Relaxed structures: Hf2TiO6

In Hf2TiO6, every Hf atom was replaced by Si or Ge. Each began in the structure of Hf2TiO6, and the atoms and the lattice relaxed within its symmetry.

Si2TiO6 (I4/mmm), unstable to distortion according to a learned potential, relaxed in PBEsol (VASP):
{"group": "I4/mmm", "cell": {"a": 3.269, "c": 13.95}, "sites": [["O", "4d", 0, 0.5, 0.25], ["O", "8g", 0, 0.5, 0.0883], ["Si", "4e", 0, 0, 0.1682], ["Ti", "2b", 0, 0, 0.5]]}

Ge2TiO6 (I4/mmm), held on the lattice of Hf2TiO6, relaxed in PBEsol (VASP):
{"group": "I4/mmm", "cell": {"a": 3.5, "c": 14.844}, "sites": [["Ge", "4e", 0, 0, 0.1665], ["O", "4d", 0, 0.5, 0.25], ["O", "8g", 0, 0.5, 0.0836], ["Ti", "2b", 0, 0, 0.5]]}
